Relaxed structures: GeSi4C4Sn

Hydrostatic pressure was applied to GeSi4C4Sn. The atoms and the lattice relaxed at each pressure.

GeSi4C4Sn (P3m1), unstable to distortion according to a learned potential, relaxed in r2SCAN+rVV10 (VASP):
{"group": "P3m1", "cell": {"a": 3.075, "c": 16.162}, "sites": [["C", "1a", 0, 0, 0.9766], ["C", "1b", "1/3", "2/3", 0.1318], ["C", "1b", "1/3", "2/3", 0.822], ["C", "1c", "2/3", "1/3", 0.2874], ["Ge", "1a", 0, 0, 0.4793], ["Si", "1a", 0, 0, 0.3259], ["Si", "1a", 0, 0, 0.8588], ["Si", "1b", "1/3", "2/3", 0.0146], ["Si", "1c", "2/3", "1/3", 0.1701], ["Sn", "1b", "1/3", "2/3", 0.6834]]}

GeSi4C4Sn (P3m1), at 2 GPa, relaxed in rev-vdW-DF2 (VASP):
{"group": "P3m1", "cell": {"a": 3.08, "c": 15.907}, "sites": [["C", "1a", 0, 0, 0.9749], ["C", "1b", "1/3", "2/3", 0.1328], ["C", "1b", "1/3", "2/3", 0.8177], ["C", "1c", "2/3", "1/3", 0.2912], ["Ge", "1a", 0, 0, 0.487], ["Si", "1a", 0, 0, 0.3304], ["Si", "1a", 0, 0, 0.8548], ["Si", "1b", "1/3", "2/3", 0.0135], ["Si", "1c", "2/3", "1/3", 0.1717], ["Sn", "1b", "1/3", "2/3", 0.676]]}

GeSi4C4Sn (P3m1), at 2 GPa, relaxed in r2SCAN+rVV10 (VASP):
{"group": "P3m1", "cell": {"a": 3.064, "c": 15.845}, "sites": [["C", "1a", 0, 0, 0.975], ["C", "1b", "1/3", "2/3", 0.1329], ["C", "1b", "1/3", "2/3", 0.8178], ["C", "1c", "2/3", "1/3", 0.2911], ["Ge", "1a", 0, 0, 0.4862], ["Si", "1a", 0, 0, 0.3302], ["Si", "1a", 0, 0, 0.8551], ["Si", "1b", "1/3", "2/3", 0.0136], ["Si", "1c", "2/3", "1/3", 0.1717], ["Sn", "1b", "1/3", "2/3", 0.6764]]}

GeSi4C4Sn (P3m1), at 4 GPa, relaxed in rev-vdW-DF2 (VASP):
{"group": "P3m1", "cell": {"a": 3.067, "c": 15.791}, "sites": [["C", "1a", 0, 0, 0.9744], ["C", "1b", "1/3", "2/3", 0.1331], ["C", "1b", "1/3", "2/3", 0.8165], ["C", "1c", "2/3", "1/3", 0.2922], ["Ge", "1a", 0, 0, 0.4885], ["Si", "1a", 0, 0, 0.3317], ["Si", "1a", 0, 0, 0.8539], ["Si", "1b", "1/3", "2/3", 0.0132], ["Si", "1c", "2/3", "1/3", 0.1722], ["Sn", "1b", "1/3", "2/3", 0.6743]]}

GeSi4C4Sn (P3m1), at 4 GPa, relaxed in r2SCAN+rVV10 (VASP):
{"group": "P3m1", "cell": {"a": 3.052, "c": 15.705}, "sites": [["C", "1a", 0, 0, 0.9744], ["C", "1b", "1/3", "2/3", 0.1333], ["C", "1b", "1/3", "2/3", 0.8162], ["C", "1c", "2/3", "1/3", 0.2925], ["Ge", "1a", 0, 0, 0.4885], ["Si", "1a", 0, 0, 0.3319], ["Si", "1a", 0, 0, 0.8538], ["Si", "1b", "1/3", "2/3", 0.0132], ["Si", "1c", "2/3", "1/3", 0.1724], ["Sn", "1b", "1/3", "2/3", 0.6739]]}

GeSi4C4Sn (P3m1), at 6 GPa, relaxed in rev-vdW-DF2 (VASP):
{"group": "P3m1", "cell": {"a": 3.055, "c": 15.698}, "sites": [["C", "1a", 0, 0, 0.9741], ["C", "1b", "1/3", "2/3", 0.1333], ["C", "1b", "1/3", "2/3", 0.8156], ["C", "1c", "2/3", "1/3", 0.2929], ["Ge", "1a", 0, 0, 0.4893], ["Si", "1a", 0, 0, 0.3325], ["Si", "1a", 0, 0, 0.8532], ["Si", "1b", "1/3", "2/3", 0.0131], ["Si", "1c", "2/3", "1/3", 0.1726], ["Sn", "1b", "1/3", "2/3", 0.6732]]}

GeSi4C4Sn (P3m1), at 6 GPa, relaxed in r2SCAN+rVV10 (VASP):
{"group": "P3m1", "cell": {"a": 3.042, "c": 15.62}, "sites": [["C", "1a", 0, 0, 0.9741], ["C", "1b", "1/3", "2/3", 0.1335], ["C", "1b", "1/3", "2/3", 0.8155], ["C", "1c", "2/3", "1/3", 0.2932], ["Ge", "1a", 0, 0, 0.4894], ["Si", "1a", 0, 0, 0.3326], ["Si", "1a", 0, 0, 0.8532], ["Si", "1b", "1/3", "2/3", 0.0131], ["Si", "1c", "2/3", "1/3", 0.1727], ["Sn", "1b", "1/3", "2/3", 0.6729]]}
